Relaxed structures: Y2Mo2O7

In Y2Mo2O7, one O atom in 28 (next to 4 Y) was replaced by H or Br. All runs used one cell of 44 atoms, in which the atoms and the lattice relaxed.

H substituting for O (next to 4 Y) in Y2Mo2O7 (Fd-3m), 1 in 28, spin-polarized, relaxed in r2SCAN:
{"group": "P-4m2", "cell": {"a": 7.257, "c": 10.257}, "sites": [["H", "1d", 0, 0, 0.5], ["Mo", "4j", 0, 0.25, 0.1265], ["Mo", "4k", 0.2491, 0.5, 0.3758], ["O", "1b", 0.5, 0.5, 0], ["O", "2e", 0, 0, 0.2245], ["O", "2f", 0.5, 0.5, 0.292], ["O", "2g", 0, 0.5, 0.0375], ["O", "2g", 0, 0.5, 0.4638], ["O", "2g", 0, 0.5, 0.7497], ["O", "4h", 0.2111, 0.2111, 0], ["O", "4i", 0.2767, 0.2767, 0.5], ["O", "8l", 0.2149, 0.2887, 0.2491], ["Y", "4j", 0, 0.2554, 0.6279], ["Y", "4k", 0.2503, 0.5, 0.8765]]}

H substituting for O (next to 4 Y) in Y2Mo2O7 (Fd-3m), 1 in 28, spin-polarized, relaxed in PBEsol:
{"group": "P-4m2", "cell": {"a": 7.213, "c": 10.193}, "sites": [["H", "1d", 0, 0, 0.5], ["Mo", "4j", 0, 0.25, 0.1266], ["Mo", "4k", 0.2495, 0.5, 0.3764], ["O", "1b", 0.5, 0.5, 0], ["O", "2e", 0, 0, 0.2247], ["O", "2f", 0.5, 0.5, 0.2907], ["O", "2g", 0, 0.5, 0.0375], ["O", "2g", 0, 0.5, 0.4648], ["O", "2g", 0, 0.5, 0.7499], ["O", "4h", 0.2118, 0.2118, 0], ["O", "4i", 0.2755, 0.2755, 0.5], ["O", "8l", 0.2153, 0.2887, 0.2492], ["Y", "4j", 0, 0.2552, 0.6279], ["Y", "4k", 0.2506, 0.5, 0.8764]]}

Br substituting for O (next to 4 Y) in Y2Mo2O7 (Fd-3m), 1 in 28, spin-polarized, relaxed in r2SCAN:
44
Lattice="5.2341 -0.099 5.2183 5.2283 -0.0306 -5.2126 -0.1298 10.4829 -0.0685" pbc="T T T"
Mo 6.395 1.379 -4.025
Y 6.054 6.742 -3.975
O 5.049 0.202 -3.158
O 5.539 2.778 -2.755
O 7.693 0.45 -2.726
O 2.791 5.578 -2.66
O 2.413 10.135 -2.598
O 4.728 8.024 -2.506
Br 8.004 7.825 -2.375
O 5.438 5.484 -2.081
Y 4.069 1.463 -1.513
Mo 9.023 1.154 -1.384
Mo 6.54 3.944 -1.389
Y 1.656 4.012 -1.236
Mo 3.917 6.579 -1.219
Y 6.21 9.02 -0.85
O 7.78 2.547 -0.535
O 2.412 7.9 -0.301
O 5.195 3.054 -0.188
O 1.89 0.034 -0.088
O 7.592 5.175 -0.083
O 8.065 -0.084 0.028
O 5.087 0.113 -0.044
O 0.122 5.113 0.034
O 3.177 5.178 -0.011
O 10.181 8.115 0.03
O 2.617 2.56 0.247
O 5.07 7.436 0.187
O 7.53 7.938 0.712
Y 3.391 9.6 0.96
Y 9.031 3.662 1.055
Mo 3.982 3.72 1.214
Mo 8.936 9.156 1.314
Mo 6.597 6.352 1.36
Y 6.47 1.083 1.503
O 5.452 4.797 2.215
O 4.685 2.266 2.379
O 7.819 2.514 2.519
O 2.765 4.547 2.563
O 4.965 10.194 2.826
O 5.773 7.335 2.871
Y 4.186 5.855 3.678
Mo 6.273 8.982 3.831
O 5.137 2.13 5.082

Br substituting for O (next to 4 Y) in Y2Mo2O7 (Fd-3m), 1 in 28, spin-polarized, relaxed in PBEsol:
44
Lattice="5.2022 -0.0924 5.1887 5.1962 -0.0222 -5.1826 -0.1147 10.4323 -0.0702" pbc="T T T"
Mo 6.352 1.405 -4.008
Y 6.014 6.737 -3.938
O 4.985 0.254 -3.171
O 5.51 2.814 -2.762
O 7.616 0.478 -2.69
O 2.767 5.547 -2.647
O 2.399 10.06 -2.557
O 4.713 8.026 -2.479
Br 7.982 7.821 -2.364
O 5.402 5.49 -2.067
Y 4.099 1.506 -1.502
Mo 8.972 1.156 -1.377
Mo 6.52 3.956 -1.387
Y 1.652 3.983 -1.226
Mo 3.896 6.551 -1.22
Y 6.183 8.942 -0.803
O 7.768 2.56 -0.569
O 2.418 7.862 -0.295
O 5.212 3.033 -0.183
O 1.808 0.033 -0.071
O 7.565 5.169 -0.088
O 8.011 -0.078 0.043
O 5.054 0.11 -0.038
O 0.132 5.103 0.037
O 3.184 5.124 -0.039
O 10.125 8.109 0.029
O 2.636 2.523 0.224
O 5.07 7.35 0.197
O 7.518 7.879 0.723
Y 8.979 3.652 1.029
Y 3.345 9.601 0.957
Mo 3.971 3.703 1.194
Mo 8.891 9.136 1.319
Mo 6.557 6.311 1.356
Y 6.422 1.052 1.534
O 5.429 4.76 2.194
O 4.649 2.245 2.358
O 7.782 2.5 2.496
O 2.741 4.545 2.519
O 5.741 7.288 2.85
O 4.921 10.14 2.818
Y 4.166 5.822 3.642
Mo 6.243 8.93 3.824
O 5.136 2.157 5.016
